CuIn3P2S2 (P-4m2)

The starting structure is a calculated one, made by putting other elements into a structure from the Materials Project or the Crystallography Open Database and relaxing it with the learned potential PET-OMat.

How was it computed?
Our DFT code relaxed the cell in r2SCAN, with our DFT code's soft PAW datasets, plane waves to 500 eV, Gaussian smearing of 0.02 eV. A copy was also relaxed with the hybrid HSE06 (our DFT code).

Computing times, on virtual CPUs of a shared Intel Xeon server
Method | k-points | One run
r2SCAN (our DFT code) | 6×6×2 | 63 s on 1 CPU
r2SCAN+D3(BJ)-ATM (our DFT code) | 6×6×2 | 51 s on 1 CPU
HSE12 (VASP) | 3×3×1 | not given
HSE06 (our DFT code) | 5×5×2 | 2.4 min on 1 CPU
One run is the wall time to compute the 8-atom cell from scratch, at fixed geometry with those k-points, plus any analysis of its bands, orbitals and charges, which differs between methods. Semilocal runs correct the energies, forces and stresses of HSE06 (our DFT code) for a coarse k-mesh, and a single run's time leaves them out.

The formation energy's elemental references include orthorhombic P and the S8 molecule. For the thermal conductivity, force constants were fitted to randomly displaced supercells, with k-meshes of their own, for the phonons' Boltzmann equation with three-phonon, four-phonon and isotope scattering. The crystal is perfect, ordered and at its 0 K volume, and conduction and scattering by electrons are left out. With r2SCAN or PBEsol, half of about 90 measured crystals came within a fifth and nine in ten within a factor of 2, not counting the softest and most anharmonic, for which no value is given. Where a gap was too narrow for Born charges, long-range dipole forces are left out, which in tests changed a value by up to about 10%. A learned potential lacks long-range dipole forces, and is typically 10 to 25% from DFT. The HSE06 k-mesh is coarse, which can put its gap about 0.1 eV off.

Where are the atoms?
data_CuIn3P2S2
_symmetry_space_group_name_H-M 'P-4m2'
_symmetry_Int_Tables_number 115
_cell_length_a 4.084
_cell_length_b 4.084
_cell_length_c 11.252
_cell_angle_alpha 90
_cell_angle_beta 90
_cell_angle_gamma 90
loop_
_atom_site_label
_atom_site_fract_x
_atom_site_fract_y
_atom_site_fract_z
P1 0 0.5 0.3658
S1 0.5 0 0.1019
Cu1 0 0 0
In1 0 0 0.5
In2 0.5 0.5 0.2325

What does the calculation predict?
Property | Method and value
Band gap (eV) | r2SCAN gives 0.29, HSE06 gives 1.08
Formation energy (eV/atom) | r2SCAN gives −0.502, HSE06 gives −0.477
Volume per atom (Å³) | r2SCAN gives 23.46, HSE06 gives 23.60
Mean lattice thermal conductivity at 300 K (W/(m K)) | r2SCAN gives 8.3

The r2SCAN gap is so narrow that the bands may be crossed or inverted. The hybrid HSE12 in the program VASP disagrees on the band gap, giving 1.42 eV. Local-orbital PBEsol in the program CP2K disagrees on the band gap, giving 0.00 eV.

What is known of its stability?
At 0 K, r2SCAN finds no imaginary vibration at the zone centre.